Relaxed structures: ScP

One point defect at a time was put into ScP: Sc vacancy; P vacancy; H interstitial. The perfect cell has 32 atoms. Its lattice was held, and the atoms relaxed.

A neutral Sc vacancy in ScP (Fm-3m), 32-atom cell, relaxed in PBE (VASP):
{"group": "Im-3m", "cell": {"a": 10.631}, "sites": [["P", "8c", 0.25, 0.25, 0.25], ["P", "12d", 0, 0.25, 0.5], ["P", "12e", 0, 0, 0.2512], ["Sc", "6b", 0, 0, 0.5], ["Sc", "24h", 0, 0.2481, 0.2481]]}

A neutral P vacancy in ScP (Fm-3m), 32-atom cell, relaxed in PBE (VASP):
{"group": "Im-3m", "cell": {"a": 10.631}, "sites": [["P", "6b", 0, 0, 0.5], ["P", "24h", 0, 0.2484, 0.2484], ["Sc", "8c", 0.25, 0.25, 0.25], ["Sc", "12d", 0, 0.25, 0.5], ["Sc", "12e", 0, 0, 0.2572]]}

A neutral H interstitial in ScP (Fm-3m), 32-atom cell, relaxed in PBE (VASP):
{"group": "R3m", "cell": {"a": 15.034, "c": 9.207}, "sites": [["H", "3a", 0, 0, 0.3982], ["P", "3a", 0, 0, 0.2355], ["P", "9b", 0.0003, 0.5001, 0.2453], ["P", "9b", 0.083, 0.166, 0.9144], ["P", "9b", 0.1662, 0.0831, 0.5779], ["P", "18c", 0.0001, 0.2508, 0.2456], ["Sc", "3a", 0, 0, 0.7468], ["Sc", "9b", 0.0856, 0.1712, 0.4125], ["Sc", "9b", 0.1668, 0.3335, 0.0789], ["Sc", "9b", 0.1713, 0.0857, 0.078], ["Sc", "18c", 0.0001, 0.2494, 0.7459]]}
